Relaxed structures: AgCuZn2

Films of AgCuZn2 with (11-20) faces were cut to different thicknesses. Each has the bulk's composition, and bare surfaces. The in-plane lattice was held at the bulk's, and all atoms relaxed.

The (11-20) surface of AgCuZn2 (R-3m), 4.1 Å film, relaxed in PBEsol (VASP):
12
Lattice="8.6982 -0.0125 0 -0.862 4.6825 0 0 0 15.7409" pbc="T T F"
Ag 4.349 -0.006 6.45
Zn 1.84 1.185 6.573
Zn 5.996 3.485 6.573
Cu -0.431 2.341 6.702
Cu 0 0 7.87
Zn 6.389 1.11 7.87
Ag 3.918 2.335 7.87
Zn 1.447 3.56 7.87
Cu -0.431 2.341 9.039
Zn 1.84 1.185 9.168
Zn 5.996 3.485 9.168
Ag 4.349 -0.006 9.29

The (11-20) surface of AgCuZn2 (R-3m), 5.5 Å film, relaxed in PBEsol (VASP):
16
Lattice="8.6982 -0.0125 0 -0.862 4.6825 0 0 0 17.1114" pbc="T T F"
Ag 4.349 -0.006 6.41
Zn 1.824 1.232 6.593
Zn 6.012 3.438 6.593
Cu -0.431 2.341 6.884
Zn 6.381 1.064 7.719
Zn 1.455 3.606 7.719
Cu 0 0 7.765
Ag 3.918 2.335 7.768
Ag 4.349 -0.006 9.343
Cu -0.431 2.341 9.346
Zn 1.886 1.265 9.392
Zn 5.95 3.405 9.392
Cu 0 0 10.227
Zn 6.443 1.097 10.518
Zn 1.393 3.573 10.518
Ag 3.918 2.335 10.701

The (11-20) surface of AgCuZn2 (R-3m), 6.9 Å film, relaxed in PBEsol (VASP):
20
Lattice="8.6982 -0.0125 0 -0.862 4.6825 0 0 0 18.4818" pbc="T T F"
Ag 4.349 -0.006 6.363
Zn 1.805 1.18 6.574
Zn 6.031 3.49 6.574
Cu -0.431 2.341 6.819
Ag 3.918 2.335 7.729
Zn 6.386 1.097 7.777
Zn 1.45 3.573 7.777
Cu 0 0 7.901
Ag 4.349 -0.006 9.241
Zn 1.854 1.215 9.241
Cu -0.431 2.341 9.241
Zn 5.982 3.455 9.241
Cu 0 0 10.581
Zn 6.386 1.097 10.705
Zn 1.45 3.573 10.705
Ag 3.918 2.335 10.753
Cu -0.431 2.341 11.663
Zn 1.805 1.18 11.908
Zn 6.031 3.49 11.908
Ag 4.349 -0.006 12.119

The (11-20) surface of AgCuZn2 (R-3m), 8.2 Å film, relaxed in PBEsol (VASP):
24
Lattice="8.6982 -0.0125 0 -0.862 4.6825 0 0 0 19.8523" pbc="T T F"
Ag 4.349 -0.006 6.355
Zn 1.799 1.176 6.648
Zn 6.037 3.494 6.648
Cu -0.431 2.341 6.904
Ag 3.918 2.335 7.712
Zn 6.378 1.096 7.757
Zn 1.458 3.574 7.757
Cu 0 0 7.952
Ag 4.349 -0.006 9.225
Zn 1.851 1.224 9.324
Cu -0.431 2.341 9.349
Zn 5.985 3.446 9.324
Cu 0 0 10.503
Zn 6.416 1.104 10.528
Zn 1.42 3.566 10.528
Ag 3.918 2.335 10.627
Cu -0.431 2.341 11.9
Ag 4.349 -0.006 12.141
Zn 1.889 1.232 12.095
Zn 5.947 3.438 12.095
Cu 0 0 12.948
Zn 6.468 1.153 13.205
Zn 1.368 3.517 13.205
Ag 3.918 2.335 13.497
